Relaxed structures: MoReS3Se

Biaxial strain was applied to MoReS3Se in the (0001) plane. Positive strain is tensile. The atoms and the rest of the lattice relaxed, so that the only stress is the imposed one.

MoReS3Se (P3m1), -0.5% biaxial strain in the (0001) plane, relaxed in PBE+D3(BJ) (GPAW):
{"group": "P3m1", "cell": {"a": 3.118, "c": 12.375}, "sites": [["Mo", "1a", 0, 0, 0.2471], ["Re", "1c", "2/3", "1/3", 0.7616], ["S", "1a", 0, 0, 0.8852], ["S", "1c", "2/3", "1/3", 0.1195], ["S", "1c", "2/3", "1/3", 0.3749], ["Se", "1a", 0, 0, 0.6116]]}

MoReS3Se (P3m1), -1% biaxial strain in the (0001) plane, relaxed in PBE+D3(BJ) (GPAW):
{"group": "P3m1", "cell": {"a": 3.102, "c": 12.427}, "sites": [["Mo", "1a", 0, 0, 0.2469], ["Re", "1c", "2/3", "1/3", 0.7619], ["S", "1a", 0, 0, 0.8858], ["S", "1c", "2/3", "1/3", 0.1194], ["S", "1c", "2/3", "1/3", 0.3746], ["Se", "1a", 0, 0, 0.6114]]}

MoReS3Se (P3m1), -1.5% biaxial strain in the (0001) plane, relaxed in PBE+D3(BJ) (GPAW):
{"group": "P3m1", "cell": {"a": 3.086, "c": 12.476}, "sites": [["Mo", "1a", 0, 0, 0.2467], ["Re", "1c", "2/3", "1/3", 0.762], ["S", "1a", 0, 0, 0.8862], ["S", "1c", "2/3", "1/3", 0.1193], ["S", "1c", "2/3", "1/3", 0.3744], ["Se", "1a", 0, 0, 0.6113]]}

MoReS3Se (P3m1), -1.5% biaxial strain in the (0001) plane, other dimensions held, relaxed in PBE+D3(BJ) (GPAW):
{"group": "P3m1", "cell": {"a": 3.086, "c": 12.322}, "sites": [["Mo", "1a", 0, 0, 0.2468], ["Re", "1c", "2/3", "1/3", 0.762], ["S", "1a", 0, 0, 0.8875], ["S", "1c", "2/3", "1/3", 0.1179], ["S", "1c", "2/3", "1/3", 0.3759], ["Se", "1a", 0, 0, 0.6099]]}
